Relaxed structures: Pt2Pd9Ag

One point defect at a time was put into Pt2Pd9Ag: Ag-on-Pd antisite (site 4 of 4); Pt vacancy; O interstitial. The perfect cell has 24 atoms. Its lattice was held, and the atoms relaxed.

Pt2Pd9Ag (P4/mmm), relaxed in r2SCAN:
{"group": "P4/mmm", "cell": {"a": 3.92, "c": 11.814}, "sites": [["Ag", "1c", 0.5, 0.5, 0], ["Pd", "1a", 0, 0, 0], ["Pd", "2e", 0, 0.5, 0.5], ["Pd", "2g", 0, 0, 0.334], ["Pd", "4i", 0, 0.5, 0.1698], ["Pt", "2h", 0.5, 0.5, 0.3369]]}

Pt2Pd9Ag (P4/mmm), relaxed in PBEsol:
{"group": "P4/mmm", "cell": {"a": 3.892, "c": 11.695}, "sites": [["Ag", "1c", 0.5, 0.5, 0], ["Pd", "1a", 0, 0, 0], ["Pd", "2e", 0, 0.5, 0.5], ["Pd", "2g", 0, 0, 0.3338], ["Pd", "4i", 0, 0.5, 0.1695], ["Pt", "2h", 0.5, 0.5, 0.3361]]}

Pt2Pd9Ag (P4/mmm), relaxed in r2SCAN+rVV10:
{"group": "P4/mmm", "cell": {"a": 3.902, "c": 11.76}, "sites": [["Ag", "1c", 0.5, 0.5, 0], ["Pd", "1a", 0, 0, 0], ["Pd", "2e", 0, 0.5, 0.5], ["Pd", "2g", 0, 0, 0.3339], ["Pd", "4i", 0, 0.5, 0.1695], ["Pt", "2h", 0.5, 0.5, 0.3366]]}

A neutral Ag-on-Pd antisite (site 4 of 4) in Pt2Pd9Ag (P4/mmm), 24-atom cell, relaxed in r2SCAN:
24
Lattice="-3.9203 3.9203 0 3.9203 3.9203 0 0 -3.9203 -11.8139" pbc="T T T"
Ag 0 -1.96 -9.839
Pd -1.96 0 -9.805
Pd 1.96 0 -9.805
Pd 0 1.96 -9.805
Pd 0 0.002 -7.858
Pd 0 3.919 -7.858
Pt -1.945 1.96 -7.818
Pt 1.945 1.96 -7.818
Pd 0 -1.96 -5.908
Pd 0 1.96 -5.878
Pd -1.96 3.92 -5.901
Pd 1.96 3.92 -5.901
Pt -1.961 1.96 -3.976
Pt 1.961 1.96 -3.976
Pd 0 0 -3.946
Pd 0 3.92 -3.946
Pd 0 1.96 -2.004
Pd -1.96 3.92 -2.01
Pd 1.96 3.92 -2.01
Pd 0 5.88 -2.03
Ag -1.965 1.96 -0.012
Ag 1.965 1.96 -0.012
Pd 0 3.938 -0.013
Pd 0 7.823 -0.013

A neutral Ag-on-Pd antisite (site 4 of 4) in Pt2Pd9Ag (P4/mmm), 24-atom cell, relaxed in PBEsol:
24
Lattice="-3.8918 3.8918 0 3.8918 3.8918 0 0 -3.8918 -11.6952" pbc="T T T"
Ag 0 -1.946 -9.742
Pd -1.946 0 -9.71
Pd 1.946 0 -9.71
Pd 0 1.946 -9.711
Pd 0 0.002 -7.78
Pd 0 3.89 -7.78
Pt -1.932 1.946 -7.749
Pt 1.932 1.946 -7.749
Pd 0 -1.946 -5.848
Pd 0 1.946 -5.823
Pd -1.946 3.892 -5.842
Pd 1.946 3.892 -5.842
Pd 0 0 -3.905
Pt -1.946 1.946 -3.928
Pt 1.946 1.946 -3.928
Pd 0 3.892 -3.905
Pd 0 1.946 -1.98
Pd -1.946 3.892 -1.985
Pd 1.946 3.892 -1.985
Pd 0 5.838 -2.003
Ag -1.949 1.946 -0.01
Ag 1.949 1.946 -0.01
Pd 0 3.909 -0.013
Pd 0 7.766 -0.013

A neutral Ag-on-Pd antisite (site 4 of 4) in Pt2Pd9Ag (P4/mmm), 24-atom cell, relaxed in r2SCAN+rVV10:
24
Lattice="-3.9019 3.9019 0 3.9019 3.9019 0 0 -3.9019 -11.7601" pbc="T T T"
Ag 0 -1.951 -9.796
Pd -1.951 0 -9.764
Pd 1.951 0 -9.764
Pd 0 1.951 -9.764
Pd 0 0.001 -7.823
Pt -1.937 1.951 -7.787
Pt 1.937 1.951 -7.787
Pd 0 3.901 -7.823
Pd 0 -1.951 -5.881
Pd 0 1.951 -5.853
Pd -1.951 3.902 -5.875
Pd 1.951 3.902 -5.875
Pt -1.951 1.951 -3.955
Pt 1.951 1.951 -3.955
Pd 0 0 -3.927
Pd 0 3.902 -3.927
Pd 0 1.951 -1.991
Pd -1.951 3.902 -1.997
Pd 1.951 3.902 -1.997
Pd 0 5.853 -2.016
Ag -1.955 1.951 -0.011
Ag 1.955 1.951 -0.011
Pd 0 3.918 -0.012
Pd 0 7.787 -0.012

A neutral Pt vacancy in Pt2Pd9Ag (P4/mmm), 24-atom cell, relaxed in r2SCAN:
{"group": "I4mm", "cell": {"a": 5.544, "c": 23.628}, "sites": [["Ag", "2a", 0, 0, 0.4989], ["Ag", "2a", 0, 0, 0.9989], ["Pd", "4b", 0, 0.5, 0.1689], ["Pd", "4b", 0, 0.5, 0.3328], ["Pd", "4b", 0, 0.5, 0.4983], ["Pd", "8c", 0.2477, 0.2477, 0.9128], ["Pd", "8c", 0.2486, 0.2486, 0.7523], ["Pd", "8c", 0.2496, 0.2496, 0.5849], ["Pt", "2a", 0, 0, 0.1673], ["Pt", "2a", 0, 0, 0.3325], ["Pt", "2a", 0, 0, 0.6703]]}

A neutral Pt vacancy in Pt2Pd9Ag (P4/mmm), 24-atom cell, relaxed in PBEsol:
{"group": "I4mm", "cell": {"a": 5.504, "c": 23.39}, "sites": [["Ag", "2a", 0, 0, 0.499], ["Ag", "2a", 0, 0, 0.9989], ["Pd", "4b", 0, 0.5, 0.1687], ["Pd", "4b", 0, 0.5, 0.3329], ["Pd", "4b", 0, 0.5, 0.4984], ["Pd", "8c", 0.2477, 0.2477, 0.9131], ["Pd", "8c", 0.2484, 0.2484, 0.7522], ["Pd", "8c", 0.2497, 0.2497, 0.5848], ["Pt", "2a", 0, 0, 0.1673], ["Pt", "2a", 0, 0, 0.3327], ["Pt", "2a", 0, 0, 0.6698]]}

A neutral Pt vacancy in Pt2Pd9Ag (P4/mmm), 24-atom cell, relaxed in r2SCAN+rVV10:
{"group": "I4mm", "cell": {"a": 5.518, "c": 23.52}, "sites": [["Ag", "2a", 0, 0, 0.4988], ["Ag", "2a", 0, 0, 0.999], ["Pd", "4b", 0, 0.5, 0.1689], ["Pd", "4b", 0, 0.5, 0.3329], ["Pd", "4b", 0, 0.5, 0.4983], ["Pd", "8c", 0.2473, 0.2473, 0.9129], ["Pd", "8c", 0.2483, 0.2483, 0.7524], ["Pd", "8c", 0.2496, 0.2496, 0.5848], ["Pt", "2a", 0, 0, 0.1674], ["Pt", "2a", 0, 0, 0.3325], ["Pt", "2a", 0, 0, 0.67]]}

A neutral O interstitial in Pt2Pd9Ag (P4/mmm), 24-atom cell, relaxed in r2SCAN:
{"group": "I4mm", "cell": {"a": 5.544, "c": 23.628}, "sites": [["Ag", "4b", 0, 0.5, 0.0112], ["O", "2a", 0, 0, 0.9321], ["Pd", "2a", 0, 0, 0.0183], ["Pd", "2a", 0, 0, 0.1767], ["Pd", "2a", 0, 0, 0.3392], ["Pd", "2a", 0, 0, 0.5132], ["Pd", "2a", 0, 0, 0.6775], ["Pd", "2a", 0, 0, 0.8377], ["Pd", "8c", 0.237, 0.237, 0.4238], ["Pd", "8c", 0.248, 0.248, 0.597], ["Pd", "8c", 0.2489, 0.2489, 0.2579], ["Pt", "4b", 0, 0.5, 0.1783], ["Pt", "4b", 0, 0.5, 0.3384]]}

A neutral O interstitial in Pt2Pd9Ag (P4/mmm), 24-atom cell, relaxed in PBEsol:
{"group": "I4mm", "cell": {"a": 5.504, "c": 23.39}, "sites": [["Ag", "4b", 0, 0.5, 0.0111], ["O", "2a", 0, 0, 0.9312], ["Pd", "2a", 0, 0, 0.0178], ["Pd", "2a", 0, 0, 0.1767], ["Pd", "2a", 0, 0, 0.3393], ["Pd", "2a", 0, 0, 0.5133], ["Pd", "2a", 0, 0, 0.6773], ["Pd", "2a", 0, 0, 0.8377], ["Pd", "8c", 0.2369, 0.2369, 0.4242], ["Pd", "8c", 0.2482, 0.2482, 0.5967], ["Pd", "8c", 0.2488, 0.2488, 0.258], ["Pt", "4b", 0, 0.5, 0.178], ["Pt", "4b", 0, 0.5, 0.339]]}

A neutral O interstitial in Pt2Pd9Ag (P4/mmm), 24-atom cell, relaxed in r2SCAN+rVV10:
{"group": "I4mm", "cell": {"a": 5.518, "c": 23.52}, "sites": [["Ag", "4b", 0, 0.5, 0.0111], ["O", "2a", 0, 0, 0.9317], ["Pd", "2a", 0, 0, 0.0182], ["Pd", "2a", 0, 0, 0.1766], ["Pd", "2a", 0, 0, 0.3392], ["Pd", "2a", 0, 0, 0.5133], ["Pd", "2a", 0, 0, 0.6774], ["Pd", "2a", 0, 0, 0.8377], ["Pd", "8c", 0.2369, 0.2369, 0.424], ["Pd", "8c", 0.248, 0.248, 0.5968], ["Pd", "8c", 0.2489, 0.2489, 0.2579], ["Pt", "4b", 0, 0.5, 0.1782], ["Pt", "4b", 0, 0.5, 0.3387]]}
